Relaxed structures: NbAs

Biaxial strain was applied to NbAs in the (001) plane. Positive strain is tensile. The atoms and the rest of the lattice relaxed, so that the only stress is the imposed one.

NbAs (I41md), -2% biaxial strain in the (001) plane, relaxed in PBEsol (GPAW):
{"group": "I4_1md", "cell": {"a": 3.37, "c": 11.854}, "sites": [["As", "4a", 0, 0, 0.8335], ["Nb", "4a", 0, 0, 0.2495]]}

NbAs (I41md), -1% biaxial strain in the (001) plane, relaxed in PBEsol (GPAW):
{"group": "I4_1md", "cell": {"a": 3.404, "c": 11.718}, "sites": [["As", "4a", 0, 0, 0.8328], ["Nb", "4a", 0, 0, 0.2502]]}

NbAs (I41md), +1% biaxial strain in the (001) plane, relaxed in PBEsol (GPAW):
{"group": "I4_1md", "cell": {"a": 3.473, "c": 11.484}, "sites": [["As", "4a", 0, 0, 0.8317], ["Nb", "4a", 0, 0, 0.2513]]}

NbAs (I41md), +2% biaxial strain in the (001) plane, relaxed in PBEsol (GPAW):
{"group": "I4_1md", "cell": {"a": 3.507, "c": 11.354}, "sites": [["As", "4a", 0, 0, 0.8312], ["Nb", "4a", 0, 0, 0.2518]]}

NbAs (I41md), +2% biaxial strain in the (001) plane, other dimensions held, relaxed in PBEsol (GPAW):
{"group": "I4_1md", "cell": {"a": 3.507, "c": 11.593}, "sites": [["As", "4a", 0, 0, 0.8318], ["Nb", "4a", 0, 0, 0.2512]]}
